Relaxed structures: Zr2Ag3

In Zr2Ag3, one Zr atom in 10 was replaced by Sc, V or Nb. All runs used one cell of 25 atoms, in which the atoms and the lattice relaxed.

Zr2Ag3 (I4/mmm), relaxed in r2SCAN:
{"group": "I4/mmm", "cell": {"a": 3.367, "c": 17.336}, "sites": [["Ag", "2a", 0, 0, 0], ["Ag", "4e", 0, 0, 0.4108], ["Zr", "4e", 0, 0, 0.1925]]}

Zr2Ag3 (I4/mmm), relaxed in PBEsol:
{"group": "I4/mmm", "cell": {"a": 3.349, "c": 16.927}, "sites": [["Ag", "2a", 0, 0, 0], ["Ag", "4e", 0, 0, 0.4103], ["Zr", "4e", 0, 0, 0.1923]]}

Zr2Ag3 (I4/mmm), relaxed in r2SCAN+D3(BJ):
{"group": "I4/mmm", "cell": {"a": 3.346, "c": 17.2}, "sites": [["Ag", "2a", 0, 0, 0], ["Ag", "4e", 0, 0, 0.4109], ["Zr", "4e", 0, 0, 0.1924]]}

Zr2Ag3 (I4/mmm), relaxed in HSE06:
{"group": "I4/mmm", "cell": {"a": 3.363, "c": 17.548}, "sites": [["Ag", "2a", 0, 0, 0], ["Ag", "4e", 0, 0, 0.4099], ["Zr", "4e", 0, 0, 0.1936]]}

Zr2Ag3 (I4/mmm), relaxed in HSE12s:
{"group": "I4/mmm", "cell": {"a": 3.355, "c": 17.736}, "sites": [["Ag", "2a", 0, 0, 0], ["Ag", "4e", 0, 0, 0.4099], ["Zr", "4e", 0, 0, 0.1939]]}

Sc substituting for Zr in Zr2Ag3 (I4/mmm), 1 in 10, relaxed in r2SCAN:
{"group": "I4", "cell": {"a": 7.501, "c": 17.457}, "sites": [["Ag", "2a", 0, 0, 0.2], ["Ag", "2a", 0, 0, 0.6106], ["Ag", "2a", 0, 0, 0.7888], ["Ag", "8c", 0.0998, 0.2996, 0.29], ["Ag", "8c", 0.0999, 0.3006, 0.1109], ["Ag", "8c", 0.1007, 0.3003, 0.7002], ["Sc", "2a", 0, 0, 0.3899], ["Zr", "2a", 0, 0, 0.0079], ["Zr", "8c", 0.0995, 0.2994, 0.5068], ["Zr", "8c", 0.0996, 0.2994, 0.8928]]}

Sc substituting for Zr in Zr2Ag3 (I4/mmm), 1 in 10, relaxed in PBEsol:
{"group": "I4", "cell": {"a": 7.457, "c": 17.054}, "sites": [["Ag", "2a", 0, 0, 0.1999], ["Ag", "2a", 0, 0, 0.6103], ["Ag", "2a", 0, 0, 0.7893], ["Ag", "8c", 0.0998, 0.2997, 0.2904], ["Ag", "8c", 0.0999, 0.3007, 0.1105], ["Ag", "8c", 0.1007, 0.3003, 0.7002], ["Sc", "2a", 0, 0, 0.3896], ["Zr", "2a", 0, 0, 0.0082], ["Zr", "8c", 0.0995, 0.2995, 0.8925], ["Zr", "8c", 0.0996, 0.2994, 0.507]]}

Sc substituting for Zr in Zr2Ag3 (I4/mmm), 1 in 10, relaxed in r2SCAN+D3(BJ):
{"group": "I4", "cell": {"a": 7.456, "c": 17.309}, "sites": [["Ag", "2a", 0, 0, 0.1999], ["Ag", "2a", 0, 0, 0.6108], ["Ag", "2a", 0, 0, 0.7888], ["Ag", "8c", 0.0997, 0.2993, 0.29], ["Ag", "8c", 0.0999, 0.3006, 0.111], ["Ag", "8c", 0.1006, 0.3004, 0.7003], ["Sc", "2a", 0, 0, 0.3898], ["Zr", "2a", 0, 0, 0.008], ["Zr", "8c", 0.0995, 0.2993, 0.5069], ["Zr", "8c", 0.0996, 0.2995, 0.8926]]}

V substituting for Zr in Zr2Ag3 (I4/mmm), 1 in 10, spin-polarized, relaxed in r2SCAN:
{"group": "I4", "cell": {"a": 7.51, "c": 17.187}, "sites": [["Ag", "2a", 0, 0, 0.1954], ["Ag", "2a", 0, 0, 0.6125], ["Ag", "2a", 0, 0, 0.7878], ["Ag", "8c", 0.0954, 0.306, 0.7015], ["Ag", "8c", 0.0976, 0.284, 0.2926], ["Ag", "8c", 0.1031, 0.3008, 0.1093], ["V", "2a", 0, 0, 0.4044], ["Zr", "2a", 0, 0, 0.0065], ["Zr", "8c", 0.099, 0.2973, 0.5046], ["Zr", "8c", 0.0993, 0.3001, 0.8903]]}

V substituting for Zr in Zr2Ag3 (I4/mmm), 1 in 10, spin-polarized, relaxed in PBEsol:
{"group": "I4", "cell": {"a": 7.449, "c": 16.807}, "sites": [["Ag", "2a", 0, 0, 0.1952], ["Ag", "2a", 0, 0, 0.6136], ["Ag", "2a", 0, 0, 0.7894], ["Ag", "8c", 0.0954, 0.3064, 0.7019], ["Ag", "8c", 0.0977, 0.2832, 0.2934], ["Ag", "8c", 0.1027, 0.3008, 0.1085], ["V", "2a", 0, 0, 0.4011], ["Zr", "2a", 0, 0, 0.0063], ["Zr", "8c", 0.0982, 0.2948, 0.5045], ["Zr", "8c", 0.0999, 0.3012, 0.8903]]}

V substituting for Zr in Zr2Ag3 (I4/mmm), 1 in 10, spin-polarized, relaxed in r2SCAN+D3(BJ):
{"group": "I4", "cell": {"a": 7.467, "c": 17.021}, "sites": [["Ag", "2a", 0, 0, 0.1957], ["Ag", "2a", 0, 0, 0.6126], ["Ag", "2a", 0, 0, 0.7881], ["Ag", "8c", 0.0954, 0.3057, 0.7015], ["Ag", "8c", 0.0977, 0.2844, 0.2925], ["Ag", "8c", 0.1029, 0.3006, 0.1094], ["V", "2a", 0, 0, 0.4034], ["Zr", "2a", 0, 0, 0.0066], ["Zr", "8c", 0.0989, 0.2969, 0.5047], ["Zr", "8c", 0.0995, 0.3004, 0.8902]]}

Nb substituting for Zr in Zr2Ag3 (I4/mmm), 1 in 10, relaxed in r2SCAN:
{"group": "I4", "cell": {"a": 6.731, "c": 21.383}, "sites": [["Ag", "2a", 0, 0, 0.1995], ["Ag", "2a", 0, 0, 0.6084], ["Ag", "2a", 0, 0, 0.7924], ["Ag", "8c", 0.098, 0.2972, 0.292], ["Ag", "8c", 0.0987, 0.3001, 0.7004], ["Ag", "8c", 0.1002, 0.2996, 0.1083], ["Nb", "2a", 0, 0, 0.4002], ["Zr", "2a", 0, 0, 0.0015], ["Zr", "8c", 0.1002, 0.3002, 0.5029], ["Zr", "8c", 0.1107, 0.3027, 0.8959]]}

Nb substituting for Zr in Zr2Ag3 (I4/mmm), 1 in 10, relaxed in PBEsol:
{"group": "I4", "cell": {"a": 6.619, "c": 21.213}, "sites": [["Ag", "2a", 0, 0, 0.1997], ["Ag", "2a", 0, 0, 0.6083], ["Ag", "2a", 0, 0, 0.7924], ["Ag", "8c", 0.0981, 0.2977, 0.2921], ["Ag", "8c", 0.0988, 0.3, 0.7003], ["Ag", "8c", 0.1001, 0.2994, 0.1083], ["Nb", "2a", 0, 0, 0.3994], ["Zr", "2a", 0, 0, 0.002], ["Zr", "8c", 0.0999, 0.3002, 0.5035], ["Zr", "8c", 0.1112, 0.3026, 0.8954]]}

Nb substituting for Zr in Zr2Ag3 (I4/mmm), 1 in 10, relaxed in r2SCAN+D3(BJ):
{"group": "I4", "cell": {"a": 6.669, "c": 21.27}, "sites": [["Ag", "2a", 0, 0, 0.1996], ["Ag", "2a", 0, 0, 0.6085], ["Ag", "2a", 0, 0, 0.7922], ["Ag", "8c", 0.0981, 0.2975, 0.2918], ["Ag", "8c", 0.0987, 0.3, 0.7004], ["Ag", "8c", 0.1002, 0.2995, 0.1085], ["Nb", "2a", 0, 0, 0.3997], ["Zr", "2a", 0, 0, 0.0019], ["Zr", "8c", 0.1002, 0.3003, 0.5032], ["Zr", "8c", 0.1106, 0.3025, 0.8956]]}

Nb substituting for Zr in Zr2Ag3 (I4/mmm), 1 in 10, relaxed in HSE06:
{"group": "I4", "cell": {"a": 6.819, "c": 21.283}, "sites": [["Ag", "2a", 0, 0, 0.1991], ["Ag", "2a", 0, 0, 0.6079], ["Ag", "2a", 0, 0, 0.7929], ["Ag", "8c", 0.0978, 0.2957, 0.2931], ["Ag", "8c", 0.0986, 0.3007, 0.7006], ["Ag", "8c", 0.1003, 0.2996, 0.1072], ["Nb", "2a", 0, 0, 0.4032], ["Zr", "2a", 0, 0, 0.9996], ["Zr", "8c", 0.0998, 0.2995, 0.5012], ["Zr", "8c", 0.107, 0.3022, 0.8972]]}

Nb substituting for Zr in Zr2Ag3 (I4/mmm), 1 in 10, relaxed in HSE12s:
{"group": "I4", "cell": {"a": 6.824, "c": 21.385}, "sites": [["Ag", "2a", 0, 0, 0.1991], ["Ag", "2a", 0, 0, 0.6078], ["Ag", "2a", 0, 0, 0.7931], ["Ag", "8c", 0.0978, 0.2959, 0.2931], ["Ag", "8c", 0.0986, 0.3005, 0.7006], ["Ag", "8c", 0.1004, 0.2998, 0.1073], ["Nb", "2a", 0, 0, 0.4031], ["Zr", "2a", 0, 0, 0.9996], ["Zr", "8c", 0.1001, 0.2996, 0.5009], ["Zr", "8c", 0.1079, 0.3024, 0.8975]]}
